Relaxed structures: CoI3

One point defect at a time was put into CoI3: Co vacancy; I vacancy (site 1 of 2); H interstitial. The perfect cell has 32 atoms. Its lattice was held, and the atoms relaxed.

A neutral Co vacancy in CoI3 (C2/m), 32-atom cell, spin-polarized, relaxed in r2SCAN+rVV10:
{"group": "C2", "cell": {"a": 16.832, "b": 11.503, "c": 13.201, "beta": 129.22}, "sites": [["Co", "2a", 0, 0.5861, 0], ["Co", "2b", 0, 0.0833, 0.5], ["Co", "2b", 0, 0.4167, 0.5], ["Co", "4c", 0.2467, 0.082, 0.2439], ["Co", "4c", 0.2497, 0.4172, 0.2483], ["I", "4c", 0.0471, 0.2504, 0.6618], ["I", "4c", 0.0496, 0.7404, 0.1725], ["I", "4c", 0.0662, 0.5706, 0.6802], ["I", "4c", 0.0677, 0.9305, 0.682], ["I", "4c", 0.0685, 0.4257, 0.1798], ["I", "4c", 0.0701, 0.079, 0.1856], ["I", "4c", 0.1812, 0.5733, 0.0692], ["I", "4c", 0.1823, 0.0701, 0.5699], ["I", "4c", 0.1847, 0.4283, 0.5749], ["I", "4c", 0.1892, 0.9308, 0.0664], ["I", "4c", 0.1992, 0.7503, 0.5878], ["I", "4c", 0.2018, 0.25, 0.0847]]}

A neutral Co vacancy in CoI3 (C2/m), 32-atom cell, spin-polarized, relaxed in rVV10:
{"group": "C2", "cell": {"a": 16.793, "b": 11.639, "c": 13.128, "beta": 128.34}, "sites": [["Co", "2a", 0, 0.5886, 0], ["Co", "2b", 0, 0.0839, 0.5], ["Co", "2b", 0, 0.4172, 0.5], ["Co", "4c", 0.2448, 0.0804, 0.242], ["Co", "4c", 0.2495, 0.4174, 0.2472], ["I", "4c", 0.0466, 0.2511, 0.6643], ["I", "4c", 0.0503, 0.7427, 0.1754], ["I", "4c", 0.065, 0.5724, 0.6817], ["I", "4c", 0.0659, 0.9299, 0.6831], ["I", "4c", 0.0668, 0.4254, 0.1802], ["I", "4c", 0.0675, 0.077, 0.1878], ["I", "4c", 0.1829, 0.5748, 0.0678], ["I", "4c", 0.1841, 0.0711, 0.5696], ["I", "4c", 0.1862, 0.4271, 0.574], ["I", "4c", 0.1889, 0.9281, 0.0647], ["I", "4c", 0.1993, 0.7502, 0.5859], ["I", "4c", 0.2006, 0.2493, 0.0812]]}

A neutral I vacancy (site 1 of 2) in CoI3 (C2/m), 32-atom cell, spin-polarized, relaxed in r2SCAN+rVV10:
31
Lattice="-5.3277 5.7517 6.5149 -5.3277 -5.7517 6.5149 7.9597 -5.7517 6.4214" pbc="T T T"
I 3.444 -3.694 4.99
I 0.128 -2.048 5.032
I -3.176 -3.686 5.071
I -2.957 0 5.068
Co 1.327 -3.84 6.471
Co -1.978 -1.916 6.523
Co -1.978 1.916 6.523
I 2.293 -5.752 7.918
I -0.799 -3.711 7.949
I -4.087 -2.12 8.013
I 2.517 -2.09 7.96
I -1.025 0 8.002
I -4.087 2.12 8.013
I 1.308 -7.666 11.344
I 1.308 -3.837 11.344
I -5.2 -3.704 11.547
I -1.884 -2.057 11.505
I -4.948 0 11.501
I 1.809 0 11.548
I -1.805 -5.752 11.554
I -8.503 -2.066 11.586
Co 2.6 -9.37 12.824
Co 2.6 -2.133 12.824
Co -0.721 -7.648 12.942
Co -0.721 -3.855 12.942
Co -4.001 -1.911 12.986
I 0.549 -9.411 14.397
I 0.254 -5.752 14.412
I 0.549 -2.093 14.397
I -2.81 -3.662 14.474
I -6.127 -2.041 14.464

A neutral I vacancy (site 1 of 2) in CoI3 (C2/m), 32-atom cell, spin-polarized, relaxed in rVV10 (doubtful):
31
Lattice="-5.3739 5.8197 6.4516 -5.3739 -5.8197 6.4516 8.0741 -5.8197 6.3962" pbc="T T T"
I 3.519 -3.745 4.926
I -3.203 -3.766 5.009
I 0.151 -2.055 4.963
I -2.994 0 4.987
Co 1.361 -3.884 6.419
Co -1.997 -1.948 6.471
Co -1.997 1.948 6.471
I 2.351 -5.82 7.89
I -0.802 -3.77 7.916
I 5.969 -3.738 7.862
I 2.559 -2.102 7.935
I -4.148 -2.166 7.966
I -1.035 0 7.98
I -4.148 2.166 7.966
I 1.405 -7.76 11.272
I 1.405 -3.879 11.272
I -1.772 -5.82 11.422
I -5.223 -3.765 11.415
I -1.855 -2.074 11.378
I -4.977 0 11.355
I 1.837 0 11.425
I -8.577 -2.054 11.461
Co 2.667 -9.526 12.734
Co 2.667 -2.113 12.734
Co -0.68 -7.743 12.85
Co -0.68 -3.896 12.85
Co -4.013 -1.936 12.871
I 0.595 -2.082 14.314
I 0.306 -5.82 14.359
I -2.815 -3.718 14.387
I -6.176 -2.049 14.367

A neutral H interstitial in CoI3 (C2/m), 32-atom cell, spin-polarized, relaxed in r2SCAN+rVV10:
33
Lattice="-5.3277 5.7517 6.5149 -5.3277 -5.7517 6.5149 7.9597 -5.7517 6.4214" pbc="T T T"
I 0 -1.909 4.838
I 3.445 -3.679 4.975
I -3.23 -3.636 4.979
I -3.041 0.092 4.996
Co 1.304 -3.69 6.382
Co -2.052 -1.837 6.408
Co -2.024 1.975 6.457
H 1.383 -4.65 7.694
I -4.384 -5.714 7.948
I 5.826 -3.672 7.872
I -0.841 -3.596 7.873
I -4.149 -2.022 7.931
I 2.517 -1.988 7.869
I -1.079 0.046 7.9
I -4.13 2.115 7.95
I 2.449 -6.06 8.157
I -1.601 -5.751 11.4
I 1.444 -3.659 11.429
I 1.671 0.028 11.43
I 1.432 -7.807 11.453
I -5.233 -3.633 11.483
I -1.894 -2.064 11.471
I -8.533 -1.988 11.527
I -4.903 0.032 11.54
Co 2.623 -9.56 12.901
Co -0.676 -7.645 12.918
Co -0.679 -3.842 12.896
Co 2.629 -1.882 12.9
Co -3.987 -1.95 12.986
I 0.296 -5.737 14.377
I -2.819 -3.817 14.355
I 0.502 -2.068 14.369
I -6.124 -2.041 14.444

A neutral H interstitial in CoI3 (C2/m), 32-atom cell, spin-polarized, relaxed in rVV10:
33
Lattice="-5.3739 5.8197 6.4516 -5.3739 -5.8197 6.4516 8.0741 -5.8197 6.3962" pbc="T T T"
I 0.021 -1.917 4.778
I -3.248 -3.694 4.91
I 3.499 -3.734 4.927
I -3.072 0.093 4.919
Co 1.331 -3.695 6.311
Co -2.068 -1.858 6.364
Co -2.032 2.002 6.403
H 1.506 -4.671 7.546
I -0.834 -3.639 7.833
I 2.535 -1.986 7.833
I -4.41 -5.787 7.92
I 5.886 -3.734 7.867
I -4.201 -2.035 7.901
I -1.071 0.051 7.879
I -4.173 2.126 7.913
I 2.516 -6.188 8.185
I -1.583 -5.817 11.259
I -5.253 -3.674 11.347
I 1.512 -3.715 11.312
I 1.71 0.026 11.324
I 1.489 -7.903 11.352
I -1.865 -2.072 11.357
I -8.589 -1.996 11.384
I -4.921 0.049 11.423
Co 2.682 -9.68 12.825
Co -0.655 -7.736 12.821
Co -0.649 -3.891 12.795
Co 2.697 -1.909 12.814
Co -3.991 -1.977 12.893
I 0.346 -5.81 14.306
I -2.833 -3.902 14.259
I 0.538 -2.091 14.297
I -6.174 -2.049 14.351
